Relaxed structures: WP2

In WP2, one W atom in 12 was replaced by Ca, Cr or Co. All runs used one cell of 36 atoms, in which the atoms and the lattice relaxed.

Ca substituting for W in WP2 (Cmc21), 1 in 12, relaxed in r2SCAN:
36
Lattice="-4.835 -5.6429 -5.0149 4.835 5.6355 -5.0066 4.835 -5.6355 5.0066" pbc="T T T"
P 1.612 -0.76 -8.05
P -1.589 -2.262 -6.52
P 1.612 -2.22 -6.452
P 3.213 3.407 -6.497
P -3.223 -4.859 -5.604
P -0.077 -4.915 -5.584
P 3.3 -4.915 -5.584
P 1.612 0.82 -5.596
W 0.025 -1.039 -5.011
W 3.198 -1.039 -5.011
W 4.837 4.591 -4.976
P 4.658 2.328 -4.074
P 0.001 -3.405 -4.026
P 3.222 -3.405 -4.026
P 4.7 -0.895 -3.178
P -0.001 -6.408 -3.076
P 3.224 -6.408 -3.076
P 1.612 -0.798 -3.09
Ca 6.447 1.026 -2.623
W -1.62 -4.579 -2.483
W 1.612 -4.581 -2.495
W 4.843 -4.579 -2.483
W 3.187 1.031 -2.502
P -0.023 -7.897 -1.514
P 1.612 -2.261 -1.486
P 4.846 -2.228 -1.49
P 0.059 -4.85 -0.56
P 3.164 -4.85 -0.56
W 1.612 -6.722 -0.015
W 3.221 -1.045 0.03
W 6.447 -1.033 0.05
P 3.401 -3.308 0.933
P 1.612 -9.038 0.997
P 6.447 -3.347 0.988
P 3.358 -6.53 1.828
W 4.871 -4.604 2.505

Ca substituting for W in WP2 (Cmc21), 1 in 12, relaxed in PBEsol:
36
Lattice="-4.7763 -5.6202 -4.9742 4.7763 5.6126 -4.9657 4.7763 -5.6126 4.9657" pbc="T T T"
P 1.592 -0.766 -7.987
P -1.571 -2.284 -6.464
P 1.592 -2.255 -6.407
P 3.176 3.364 -6.433
P -3.184 -4.829 -5.556
P -0.061 -4.875 -5.548
P 3.245 -4.875 -5.548
P 1.592 0.823 -5.548
W 0.023 -1.036 -4.984
W 3.161 -1.036 -4.984
W 4.777 4.583 -4.942
P 0.002 -3.362 -3.99
P 3.182 -3.362 -3.99
P 4.608 2.346 -4.022
P 4.645 -0.899 -3.144
P 1.592 -0.813 -3.068
P -0.001 -6.389 -3.049
P 3.185 -6.389 -3.049
Ca 6.368 0.999 -2.623
W -1.595 -4.559 -2.464
W 1.592 -4.564 -2.48
W 4.779 -4.559 -2.464
W 3.149 1.024 -2.487
P -0.022 -7.897 -1.499
P 1.592 -2.279 -1.464
P 4.784 -2.249 -1.467
P 0.057 -4.823 -0.55
P 3.127 -4.823 -0.55
W 1.592 -6.694 -0.02
W 3.183 -1.029 0.023
W 6.368 -1.023 0.04
P 3.352 -3.266 0.943
P 1.592 -8.973 0.995
P 6.368 -3.304 0.987
P 3.316 -6.512 1.822
W 4.812 -4.588 2.478

Cr substituting for W in WP2 (Cmc21), 1 in 12, relaxed in r2SCAN:
36
Lattice="-4.7494 -5.5763 -4.9788 4.7494 5.5742 -4.9765 4.7494 -5.5742 4.9765" pbc="T T T"
P 1.583 -0.784 -8.037
P 1.583 -2.28 -6.474
P -1.579 -2.243 -6.479
P 3.169 3.344 -6.48
P -3.166 -4.804 -5.565
P 0.033 -4.805 -5.597
P 3.133 -4.805 -5.597
P 1.583 0.774 -5.559
W -0.003 -1.043 -4.972
W 3.169 -1.043 -4.972
W 4.751 4.532 -4.969
P 0.002 -3.344 -3.999
P 3.165 -3.344 -3.999
P 4.811 2.224 -3.949
P -0.001 -6.347 -3.076
P 3.167 -6.347 -3.076
P 1.583 -0.781 -3.075
P 4.775 -0.744 -3.072
W -1.581 -4.531 -2.484
W 1.583 -4.535 -2.486
W 4.748 -4.531 -2.484
W 3.181 1.04 -2.485
Cr 6.332 1.055 -2.475
P -0.004 -7.817 -1.502
P 1.583 -2.241 -1.494
P 4.747 -2.23 -1.503
P 0.012 -4.797 -0.576
P 3.154 -4.797 -0.576
W 1.583 -6.618 0.007
W 3.165 -1.042 0.007
W 6.332 -1.042 -0.002
P 1.583 -8.914 0.991
P 3.105 -3.35 1.027
P 6.332 -3.332 0.992
P 3.141 -6.318 1.905
W 4.735 -4.534 2.492

Cr substituting for W in WP2 (Cmc21), 1 in 12, relaxed in PBEsol:
36
Lattice="-4.6998 -5.5545 -4.941 4.6998 5.5534 -4.9398 4.6998 -5.5534 4.9398" pbc="T T T"
P 1.567 -0.791 -7.976
P -1.564 -2.261 -6.424
P 1.567 -2.304 -6.424
P 3.138 3.303 -6.428
P 0.039 -4.773 -5.557
P 3.094 -4.773 -5.557
P -3.133 -4.775 -5.522
P 1.567 0.78 -5.517
W -0.004 -1.037 -4.942
W 3.137 -1.037 -4.942
P 0.001 -3.304 -3.963
P 3.132 -3.304 -3.963
P 4.764 2.242 -3.911
P 0 -6.334 -3.052
P 3.133 -6.334 -3.052
P 1.567 -0.788 -3.051
P 4.734 -0.746 -3.043
W -1.564 -4.518 -2.472
W 1.567 -4.52 -2.473
W 4.698 -4.518 -2.472
W 3.148 1.034 -2.473
Cr 6.266 1.05 -2.457
P -0.003 -7.814 -1.484
P 1.567 -2.259 -1.477
P 4.695 -2.25 -1.488
P 0.008 -4.766 -0.571
P 3.125 -4.766 -0.571
W 1.567 -6.588 0
W 0 -1.036 0.001
W 3.133 -1.036 0.001
W 6.266 -1.036 -0.011
P 1.567 -8.852 0.989
P 3.069 -3.311 1.029
P 6.266 -3.294 0.991
P 3.099 -6.299 1.897
W 4.685 -4.52 2.467

Co substituting for W in WP2 (Cmc21), 1 in 12, relaxed in r2SCAN:
36
Lattice="-4.7593 -5.5835 -4.9697 4.7593 5.592 -4.9793 4.7593 -5.592 4.9793" pbc="T T T"
P 1.586 -0.749 -8.031
P -1.587 -2.253 -6.468
P 1.586 -2.256 -6.487
P 3.16 3.362 -6.465
P 0.019 -4.845 -5.607
P 3.154 -4.845 -5.607
P 1.586 0.785 -5.552
P -3.173 -4.823 -5.549
W 0.001 -1.059 -4.975
W 3.171 -1.059 -4.975
W 4.763 4.538 -4.962
P 0.013 -3.369 -4.011
P 3.16 -3.369 -4.011
P 4.805 2.236 -3.924
P 1.586 -0.803 -3.075
P 4.708 -0.795 -3.104
P -0.005 -6.358 -3.048
P 3.177 -6.358 -3.048
W -1.584 -4.526 -2.472
W 1.586 -4.55 -2.462
W 4.757 -4.526 -2.472
W 3.163 1.026 -2.484
Co 6.346 1.324 -2.546
P 0.001 -7.845 -1.489
P 1.586 -2.251 -1.491
P 4.772 -2.23 -1.486
P 0.018 -4.795 -0.565
P 3.155 -4.795 -0.565
W 1.586 -6.618 0.035
W 3.169 -1.054 0.017
W 6.346 -1.058 0.036
P 1.586 -8.936 1.001
P 6.346 -3.334 0.992
P 3.127 -3.356 1.056
P 3.224 -6.387 1.876
W 4.769 -4.566 2.495

Co substituting for W in WP2 (Cmc21), 1 in 12, relaxed in PBEsol:
36
Lattice="-4.699 -5.5686 -4.9438 4.699 5.564 -4.9388 4.699 -5.564 4.9388" pbc="T T T"
P 1.566 -0.774 -7.972
P -1.563 -2.284 -6.428
P 1.566 -2.286 -6.423
P 3.123 3.315 -6.417
P 0.029 -4.809 -5.58
P 3.104 -4.809 -5.58
P -3.133 -4.804 -5.522
P 1.566 0.788 -5.509
W -0.004 -1.053 -4.949
W 3.137 -1.053 -4.949
W 4.702 4.513 -4.931
P 0.009 -3.328 -3.984
P 3.123 -3.328 -3.984
P 4.761 2.244 -3.891
P 1.566 -0.815 -3.058
P 4.681 -0.782 -3.076
P -0.006 -6.347 -3.04
P 3.138 -6.347 -3.04
W -1.562 -4.514 -2.469
W 1.566 -4.538 -2.469
W 4.695 -4.514 -2.469
W 3.127 1.019 -2.477
Co 6.265 1.263 -2.454
P -0.003 -7.848 -1.49
P 1.566 -2.271 -1.48
P 4.709 -2.249 -1.478
P 0.024 -4.773 -0.57
P 3.109 -4.773 -0.57
W 1.566 -6.606 -0.001
W 3.13 -1.051 0.008
W 6.265 -1.047 0.017
P 1.566 -8.879 0.98
P 3.071 -3.32 1.048
P 6.265 -3.288 0.989
P 3.151 -6.346 1.863
W 4.704 -4.545 2.462
